Relaxed structures: LaCrGe3

The amount of Sr in LaCrGe3 was varied, by putting it in place of one La atom in cells of 30 and 20 atoms. In each cell the atoms and the lattice relaxed.

LaCrGe3 (P63/mmc), spin-polarized, relaxed in r2SCAN (VASP) (doubtful):
{"group": "P6_3/mmc", "cell": {"a": 6.185, "c": 5.87}, "sites": [["Cr", "2a", 0, 0, 0], ["Ge", "6h", 0.1938, 0.3877, 0.25], ["La", "2d", "1/3", "2/3", 0.75]]}

Sr substituting for La in LaCrGe3 (P63/mmc), 16.7% Sr, spin-polarized, relaxed in PBEsol (VASP):
{"group": "R32", "cell": {"a": 10.615, "c": 17.005}, "sites": [["Cr", "18f", 0.0004, 0.3342, 0.25], ["Ge", "9d", 0, 0.5245, 0], ["Ge", "9e", 0, 0.1419, 0.5], ["Ge", "18f", 0.0002, 0.1424, 0.167], ["Ge", "18f", 0.0009, 0.5253, 0.6664], ["La", "6c", 0, 0, 0.3333], ["La", "9e", 0, 0.6664, 0.5], ["Sr", "3a", 0, 0, 0]]}

Sr substituting for La in LaCrGe3 (P63/mmc), 25% Sr, spin-polarized, relaxed in PBEsol (VASP):
{"group": "P-6m2", "cell": {"a": 6.131, "c": 11.358}, "sites": [["Cr", "2g", 0, 0, 0.1263], ["Cr", "2g", 0, 0, 0.3763], ["Ge", "3j", 0.1916, 0.3832, 0], ["Ge", "3k", 0.1913, 0.3826, 0.5], ["Ge", "6n", 0.3822, 0.1911, 0.2509], ["La", "1f", "2/3", "1/3", 0.5], ["La", "2h", "1/3", "2/3", 0.2494], ["Sr", "1e", "2/3", "1/3", 0]]}

Sr substituting for La in LaCrGe3 (P63/mmc), 25% Sr, spin-polarized, relaxed in r2SCAN (VASP) (doubtful):
{"group": "P-6m2", "cell": {"a": 6.19, "c": 11.683}, "sites": [["Cr", "2g", 0, 0, 0.1264], ["Cr", "2g", 0, 0, 0.3767], ["Ge", "3j", 0.1942, 0.3883, 0], ["Ge", "3k", 0.1935, 0.3869, 0.5], ["Ge", "6n", 0.3862, 0.1931, 0.251], ["La", "1f", "2/3", "1/3", 0.5], ["La", "2h", "1/3", "2/3", 0.2486], ["Sr", "1e", "2/3", "1/3", 0]]}
